Relaxed structures: ZnSnN2

A uniaxial stress strained ZnSnN2 along [1-100]. Positive strain is tensile. The atoms and the rest of the lattice relaxed, so that the only stress is the imposed one.

ZnSnN2 (P-6m2), -1% uniaxial strain along [1-100], relaxed in PBEsol (VASP):
{"group": "Amm2", "cell": {"a": 4.494, "b": 3.651, "c": 6.225}, "sites": [["N", "2a", 0, 0, 0.9986], ["N", "2b", 0.5, 0, 0.3348], ["Sn", "2a", 0, 0, 0.3342], ["Zn", "2b", 0.5, 0, 0.9991]]}

ZnSnN2 (P-6m2), +1% uniaxial strain along [1-100], relaxed in PBEsol (VASP):
{"group": "Amm2", "cell": {"a": 4.478, "b": 3.611, "c": 6.351}, "sites": [["N", "2a", 0, 0, 0.9987], ["N", "2b", 0.5, 0, 0.668], ["Sn", "2a", 0, 0, 0.6675], ["Zn", "2b", 0.5, 0, 0.9991]]}

ZnSnN2 (P-6m2), +2% uniaxial strain along [1-100], relaxed in PBEsol (VASP):
{"group": "Amm2", "cell": {"a": 4.468, "b": 3.593, "c": 6.414}, "sites": [["N", "2a", 0, 0, 0.9975], ["N", "2b", 0.5, 0, 0.6692], ["Sn", "2a", 0, 0, 0.6682], ["Zn", "2b", 0.5, 0, 0.9984]]}

ZnSnN2 (P-6m2), +2% uniaxial strain along [1-100], other dimensions held, relaxed in PBEsol (VASP):
{"group": "Amm2", "cell": {"a": 4.487, "b": 3.63, "c": 6.414}, "sites": [["N", "2a", 0, 0, 0.9984], ["N", "2b", 0.5, 0, 0.6683], ["Sn", "2a", 0, 0, 0.6677], ["Zn", "2b", 0.5, 0, 0.999]]}
